Relaxed structures: Ti2PtNiSi2

Shear strain was applied to Ti2PtNiSi2 between [100] and [010]. The strain is the decrease of the right angle between them, in hundredths of a radian. Indices refer to the conventional cell of the ordered crystal (P21/m). Only the atoms relaxed in the strained cells.

Ti2PtNiSi2 (P21/m), +1.12% shear strain between [100] and [010], relaxed in PBEsol (VASP):
{"group": "P-1", "cell": {"a": 3.707, "b": 6.208, "c": 7.135, "alpha": 89.63, "beta": 90.0, "gamma": 89.36}, "sites": [["Ni", "2i", 0.2503, 0.1394, 0.0569], ["Pt", "2i", 0.2495, 0.651, 0.4346], ["Si", "2i", 0.2505, 0.2541, 0.3617], ["Si", "2i", 0.2505, 0.7707, 0.111], ["Ti", "2i", 0.2492, 0.5209, 0.8256], ["Ti", "2i", 0.25, 0.0287, 0.6819]]}

Ti2PtNiSi2 (P21/m), +2.25% shear strain between [100] and [010], relaxed in PBEsol (VASP):
{"group": "P-1", "cell": {"a": 3.707, "b": 6.208, "c": 7.135, "alpha": 89.63, "beta": 89.99, "gamma": 88.71}, "sites": [["Ni", "2i", 0.2507, 0.1395, 0.0569], ["Pt", "2i", 0.249, 0.6511, 0.4346], ["Si", "2i", 0.251, 0.2542, 0.3617], ["Si", "2i", 0.2511, 0.7708, 0.1109], ["Ti", "2i", 0.2483, 0.5209, 0.8256], ["Ti", "2i", 0.25, 0.0287, 0.682]]}

Ti2PtNiSi2 (P21/m), +3.38% shear strain between [100] and [010], relaxed in PBEsol (VASP):
{"group": "P-1", "cell": {"a": 3.708, "b": 6.209, "c": 7.135, "alpha": 89.63, "beta": 89.99, "gamma": 88.06}, "sites": [["Ni", "2i", 0.251, 0.1397, 0.057], ["Pt", "2i", 0.2485, 0.6512, 0.4345], ["Si", "2i", 0.2515, 0.2543, 0.3618], ["Si", "2i", 0.2516, 0.7709, 0.1108], ["Ti", "2i", 0.2474, 0.5208, 0.8257], ["Ti", "2i", 0.25, 0.0287, 0.682]]}
